Relaxed structures: Ca3PdIn3Ge2

One point defect at a time was put into Ca3PdIn3Ge2: Ge vacancy; Pd-on-Ge antisite; In vacancy. The perfect cell has 27 atoms. Its lattice was held, and the atoms relaxed.

Ca3PdIn3Ge2 (P31m), relaxed in r2SCAN:
{"group": "P31m", "cell": {"a": 7.35, "c": 4.42}, "sites": [["Ca", "3c", 0, 0.5823, 0], ["Ge", "2b", "1/3", "2/3", 0.5001], ["In", "3c", 0, 0.2447, 0.4999], ["Pd", "1a", 0, 0, 0]]}

Ca3PdIn3Ge2 (P31m), relaxed in PBEsol:
{"group": "P31m", "cell": {"a": 7.292, "c": 4.377}, "sites": [["Ca", "3c", 0, 0.5824, 0], ["Ge", "2b", "1/3", "2/3", 0.4999], ["In", "3c", 0, 0.2448, 0.5001], ["Pd", "1a", 0, 0, 0]]}

A neutral Ge vacancy in Ca3PdIn3Ge2 (P31m), 27-atom cell, relaxed in r2SCAN:
{"group": "R3", "cell": {"a": 12.731, "c": 13.261}, "sites": [["Ca", "9b", 0.0556, 0.1981, 0.0022], ["Ca", "9b", 0.0563, 0.1937, 0.6668], ["Ca", "9b", 0.0569, 0.1983, 0.3309], ["Ge", "3a", 0, 0, 0.4937], ["Ge", "3a", 0, 0, 0.8404], ["Ge", "9b", 0.0037, 0.3357, 0.4998], ["In", "9b", 0.1614, 0.7443, 0.8335], ["In", "9b", 0.1623, 0.7459, 0.5001], ["In", "9b", 0.1647, 0.7482, 0.1664], ["Pd", "9b", 0.0005, 0.6678, 0.3334]]}

A neutral Ge vacancy in Ca3PdIn3Ge2 (P31m), 27-atom cell, relaxed in PBEsol:
{"group": "R3", "cell": {"a": 12.629, "c": 13.13}, "sites": [["Ca", "9b", 0.0556, 0.1978, 0.3354], ["Ca", "9b", 0.0562, 0.1937, 0.0001], ["Ca", "9b", 0.0568, 0.1979, 0.6644], ["Ge", "3a", 0, 0, 0.1731], ["Ge", "3a", 0, 0, 0.8275], ["Ge", "9b", 0.0035, 0.3358, 0.8331], ["In", "9b", 0.1621, 0.7459, 0.8335], ["In", "9b", 0.1628, 0.7441, 0.1667], ["In", "9b", 0.1646, 0.7484, 0.4999], ["Pd", "9b", 0.0002, 0.6677, 0.6668]]}

A neutral Pd-on-Ge antisite in Ca3PdIn3Ge2 (P31m), 27-atom cell, relaxed in r2SCAN:
{"group": "R3", "cell": {"a": 12.731, "c": 13.261}, "sites": [["Ca", "9b", 0.0553, 0.1961, 0.003], ["Ca", "9b", 0.0557, 0.1938, 0.6671], ["Ca", "9b", 0.0565, 0.1964, 0.3298], ["Ge", "3a", 0, 0, 0.4964], ["Ge", "3a", 0, 0, 0.8375], ["Ge", "9b", 0.0046, 0.3357, 0.4998], ["In", "9b", 0.1612, 0.7457, 0.5005], ["In", "9b", 0.1641, 0.7451, 0.8337], ["In", "9b", 0.165, 0.7482, 0.1659], ["Pd", "3a", 0, 0, 0.1665], ["Pd", "9b", 0.0003, 0.6661, 0.0001]]}

A neutral Pd-on-Ge antisite in Ca3PdIn3Ge2 (P31m), 27-atom cell, relaxed in PBEsol:
{"group": "R3", "cell": {"a": 12.629, "c": 13.13}, "sites": [["Ca", "9b", 0.0554, 0.1956, 0.3366], ["Ca", "9b", 0.0556, 0.1938, 0.0002], ["Ca", "9b", 0.0565, 0.196, 0.663], ["Ge", "3a", 0, 0, 0.1704], ["Ge", "3a", 0, 0, 0.8299], ["Ge", "9b", 0.0045, 0.3358, 0.8331], ["In", "9b", 0.1614, 0.7459, 0.8338], ["In", "9b", 0.1645, 0.7454, 0.167], ["In", "9b", 0.165, 0.7484, 0.4993], ["Pd", "3a", 0, 0, 0.4999], ["Pd", "9b", 0.0001, 0.6661, 0.3334]]}

A neutral In vacancy in Ca3PdIn3Ge2 (P31m), 27-atom cell, relaxed in r2SCAN:
26
Lattice="-3.6751 -6.3655 -4.4203 -3.6751 6.3655 -4.4203 7.3503 0 -4.4203" pbc="T T T"
In -0.878 -1.459 -11.028
In 1.703 0.031 -11.028
Ca -3.067 0.02 -8.861
Ca 1.516 2.666 -8.861
Ca 1.552 -2.688 -8.734
Pd 0.079 -0.136 -8.733
Ge -0.016 -4.258 -6.619
Ge -3.738 -2.098 -6.614
Ge 3.695 -2.115 -6.619
In -0.965 -1.61 -6.561
In 1.877 0.031 -6.561
In -0.875 1.516 -6.629
Ge -3.682 2.128 -6.648
Ge 3.686 2.188 -6.614
Ge -0.002 4.253 -6.648
Ca 1.556 -2.694 -4.498
Ca -2.137 3.701 -4.452
Pd -3.6 6.236 -4.501
Ca -2.213 -3.756 -4.391
Ca -3.104 0.019 -4.422
Pd -0.007 0.012 -4.446
Ca 4.359 0.038 -4.391
Ca 1.535 2.698 -4.422
In -0.935 -1.536 -2.303
In 1.798 0.042 -2.303
In -0.911 1.579 -2.245

A neutral In vacancy in Ca3PdIn3Ge2 (P31m), 27-atom cell, relaxed in PBEsol:
26
Lattice="-3.6458 -6.3147 -4.3766 -3.6458 6.3147 -4.3766 7.2916 0 -4.3766" pbc="T T T"
In -0.88 -1.435 -10.923
In 1.683 0.045 -10.923
Ca -3.041 0.017 -8.767
Ca 1.506 2.642 -8.767
Ca 1.54 -2.668 -8.662
Pd 0.072 -0.124 -8.652
Ge 0.007 -4.229 -6.555
Ge -3.707 -2.076 -6.551
Ge 3.659 -2.12 -6.555
In -0.872 1.51 -6.564
Ge -3.652 2.11 -6.58
Ge 3.651 2.172 -6.551
Ge -0.002 4.217 -6.58
In -0.947 -1.597 -6.498
In 1.856 0.021 -6.498
Pd -3.58 6.2 -4.454
Ca -2.194 -3.725 -4.356
Ca 1.544 -2.674 -4.443
Ca -3.08 0.017 -4.377
Pd -0.007 0.011 -4.399
Ca 4.323 0.037 -4.356
Ca 1.525 2.676 -4.377
Ca -2.121 3.674 -4.403
In -0.927 -1.532 -2.274
In 1.79 0.037 -2.274
In -0.902 1.562 -2.22
